Relaxed structures: TaNbVN3

The V and Nb atoms of TaNbVN3 were arranged in different patterns on the sites that they share. All patterns used one cell of 12 atoms with 4 of these sites, and the atoms and the lattice relaxed.

TaNbVN3 (P-6m2), P-6m2 order with 0% unlike pairs, relaxed in PBE (VASP):
{"group": "P-6m2", "cell": {"a": 2.901, "c": 16.863}, "sites": [["N", "1e", "2/3", "1/3", 0], ["N", "1f", "2/3", "1/3", 0.5], ["N", "2i", "2/3", "1/3", 0.1556], ["N", "2i", "2/3", "1/3", 0.3275], ["Nb", "2g", 0, 0, 0.4139], ["Ta", "2g", 0, 0, 0.2412], ["V", "2g", 0, 0, 0.0772]]}
